Relaxed structures: BaMgS2O8

In BaMgS2O8, a fraction x of the S atoms was replaced by Se. Every composition used one cell of 12 atoms with 2 of these sites, and the atoms and the lattice relaxed.

BaMgS2O8 (R-3), relaxed in r2SCAN (VASP):
{"group": "R-3", "cell": {"a": 4.894, "c": 21.886}, "sites": [["Ba", "3a", 0, 0, 0], ["Mg", "3b", 0, 0, 0.5], ["O", "6c", 0, 0, 0.3108], ["O", "18f", 0.0261, 0.2988, 0.2226], ["S", "6c", 0, 0, 0.243]]}

BaMgS2O8 (R-3), relaxed in PBEsol (VASP):
{"group": "R-3", "cell": {"a": 4.88, "c": 21.85}, "sites": [["Ba", "3a", 0, 0, 0], ["Mg", "3b", 0, 0, 0.5], ["O", "6c", 0, 0, 0.3121], ["O", "18f", 0.0221, 0.2999, 0.2232], ["S", "6c", 0, 0, 0.2437]]}

BaMgS2O8 (R-3), relaxed in HSE06 (VASP):
{"group": "R-3", "cell": {"a": 4.9, "c": 22.241}, "sites": [["Ba", "3a", 0, 0, 0], ["Mg", "3b", 0, 0, 0.5], ["O", "6c", 0, 0, 0.3087], ["O", "18f", 0.0291, 0.2977, 0.2224], ["S", "6c", 0, 0, 0.2423]]}

BaMgSeSO8 (R3), relaxed in PBEsol (VASP):
{"group": "R3", "cell": {"a": 4.954, "c": 22.182}, "sites": [["Ba", "3a", 0, 0, 0.0028], ["Mg", "3a", 0, 0, 0.4975], ["O", "3a", 0, 0, 0.3178], ["O", "3a", 0, 0, 0.6889], ["O", "9b", 0.0057, 0.3509, 0.8884], ["O", "9b", 0.0592, 0.6887, 0.4431], ["S", "3a", 0, 0, 0.7561], ["Se", "3a", 0, 0, 0.2424]]}

BaMgSe2O8 (R-3), relaxed in PBEsol (VASP):
{"group": "R-3", "cell": {"a": 5.031, "c": 22.399}, "sites": [["Ba", "3a", 0, 0, 0], ["Mg", "3b", 0, 0, 0.5], ["O", "6c", 0, 0, 0.3169], ["O", "18f", 0.0099, 0.3542, 0.8887], ["Se", "6c", 0, 0, 0.2424]]}

BaMgSe2O8 (R-3), relaxed in HSE06 (VASP):
{"group": "R-3", "cell": {"a": 5.055, "c": 22.919}, "sites": [["Ba", "3a", 0, 0, 0], ["Mg", "3b", 0, 0, 0.5], ["O", "6c", 0, 0, 0.3127], ["O", "18f", 0.013, 0.3649, 0.8877], ["Se", "6c", 0, 0, 0.2408]]}
